Relaxed structures: Sb2SeTe2

One point defect at a time was put into Sb2SeTe2: Te-on-Sb antisite (next to 6 Te); Te vacancy (3-fold site); Li interstitial. The perfect cell has 35 atoms. Its lattice was held, and the atoms relaxed.

Sb2SeTe2 (R3m), relaxed in PBE+D3(BJ) (VASP):
{"group": "R3m", "cell": {"a": 4.194, "c": 29.099}, "sites": [["Sb", "3a", 0, 0, 0.4004], ["Sb", "3a", 0, 0, 0.5965], ["Se", "3a", 0, 0, 0.2126], ["Te", "3a", 0, 0, 0.7934], ["Te", "3a", 0, 0, 0.9971]]}

A neutral Te-on-Sb antisite (next to 6 Te) in Sb2SeTe2 (R3m), 35-atom cell, relaxed in PBE+D3(BJ) (VASP):
{"group": "R3", "cell": {"a": 11.095, "c": 29.099}, "sites": [["Sb", "3a", 0, 0, 0.9746], ["Sb", "9b", 0.0443, 0.8055, 0.642], ["Sb", "9b", 0.0478, 0.8104, 0.8379], ["Sb", "9b", 0.1429, 0.4285, 0.9754], ["Sb", "9b", 0.1439, 0.4304, 0.171], ["Se", "3a", 0, 0, 0.3591], ["Se", "9b", 0.0471, 0.808, 0.0255], ["Se", "9b", 0.1376, 0.4284, 0.36], ["Te", "3a", 0, 0, 0.1678], ["Te", "3a", 0, 0, 0.5744], ["Te", "3a", 0, 0, 0.7785], ["Te", "9b", 0.0475, 0.8108, 0.2405], ["Te", "9b", 0.048, 0.8092, 0.4448], ["Te", "9b", 0.1366, 0.4223, 0.7765], ["Te", "9b", 0.1443, 0.4278, 0.5749]]}

A neutral Te vacancy (3-fold site) in Sb2SeTe2 (R3m), 35-atom cell, relaxed in PBE+D3(BJ) (VASP):
{"group": "R3", "cell": {"a": 11.095, "c": 29.099}, "sites": [["Sb", "3a", 0, 0, 0.2619], ["Sb", "3a", 0, 0, 0.4565], ["Sb", "9b", 0.0453, 0.8249, 0.1234], ["Sb", "9b", 0.0471, 0.8113, 0.9282], ["Sb", "9b", 0.1418, 0.4307, 0.2598], ["Sb", "9b", 0.1426, 0.4286, 0.4558], ["Se", "3a", 0, 0, 0.6439], ["Se", "9b", 0.0503, 0.8106, 0.3111], ["Se", "9b", 0.1497, 0.4336, 0.6455], ["Te", "3a", 0, 0, 0.8603], ["Te", "9b", 0.0404, 0.803, 0.5248], ["Te", "9b", 0.0499, 0.8059, 0.7313], ["Te", "9b", 0.1409, 0.4266, 0.8604], ["Te", "9b", 0.1421, 0.4219, 0.0646]]}

A neutral Li interstitial in Sb2SeTe2 (R3m), 35-atom cell, relaxed in PBE+D3(BJ) (VASP):
{"group": "R3", "cell": {"a": 11.095, "c": 29.099}, "sites": [["Li", "3a", 0, 0, 0.7782], ["Sb", "3a", 0, 0, 0.6786], ["Sb", "3a", 0, 0, 0.8907], ["Sb", "9b", 0.043, 0.8074, 0.5524], ["Sb", "9b", 0.0502, 0.8129, 0.3572], ["Sb", "9b", 0.1426, 0.4301, 0.6902], ["Sb", "9b", 0.1501, 0.4313, 0.8842], ["Se", "3a", 0, 0, 0.0743], ["Se", "9b", 0.0472, 0.811, 0.7382], ["Se", "9b", 0.1442, 0.429, 0.0742], ["Te", "3a", 0, 0, 0.2892], ["Te", "3a", 0, 0, 0.4928], ["Te", "9b", 0.0474, 0.8074, 0.9562], ["Te", "9b", 0.0505, 0.8107, 0.1579], ["Te", "9b", 0.1363, 0.4225, 0.2877], ["Te", "9b", 0.1412, 0.4256, 0.4948]]}
